Tetragonal CsKRb2I2Br2 from first principles

CsKRb2I2Br2 was modelled from Cs2ClBr (P4/mmm; itself made from CsCl by substitution) by replacing 75% of the Cs by Rb in an ordered pattern, then replacing Cl by I, then replacing 33.3% of the Rb by K in an ordered pattern.

Method
VASP relaxed the cell in PBE, with PBE PAW potentials (K_sv, Br, Rb_sv, I, Cs_sv), a 450 eV cutoff, Gaussian smearing of 0.02 eV. That geometry also served for the hybrid PBE0@PBE (GPAW). A copy was also relaxed with the machine-learned potential PET-OMat-S+D3(BJ).

Computing times, on virtual CPUs of a shared server
Method | k-points | One run
PBE (VASP) | 4×4×4 | not given
MS2 (GPAW) | 4×4×4 | 7 min on 2 CPUs
PBE0@PBE (GPAW) | 2×2×2 | 77 s on 2 CPUs
PET-OMat-S+D3(BJ) | n/a | under 1 s on 1 CPU
One run is the wall time to compute the 8-atom cell from scratch, at fixed geometry with those k-points, plus any analysis of its bands, orbitals and charges, which differs between methods.

Spin-orbit coupling is left out of the properties listed below, though the crystal holds I. The formation energy's elemental references include the Br2 molecule and the I2 molecule.

Structure
The crystal is tetragonal (I-4m2). Its primitive cell in fractional coordinates:
a, b, c = 7.392, 7.392, 8.917 Å; α, β, γ = 114.49°, 114.49°, 90°
I 0.2435 0.2435 0.487
I 0.7565 0.7565 0.513
Br 0.0065 0.5065 0.013
Br 0.4935 0.9935 0.987
K 0 0 0
Rb 0.5 0.5 0
Rb 0.25 0.75 0.5
Cs 0.75 0.25 0.5

Properties
Property | PBE | PBE0@PBE | PET-OMat-S+D3(BJ)
Band gap (eV) | 3.81 | 5.52 | n/a
Formation energy (eV/atom) | −1.702 | n/a | −1.849
Volume per atom (Å³) | 49.35 | n/a | 46.49
Bulk modulus (GPa) | n/a | n/a | 12

In PBE the gap is direct in this ordered cell; the valence edge is mainly I p; the conduction edge is mainly I s, Br s and Rb s. PBEsol+D3(BJ) in the program GPAW disagrees on the volume per atom, giving 42.97 Å³.

Stability
At 0 K, PBE finds a vibration that is very soft or unstable.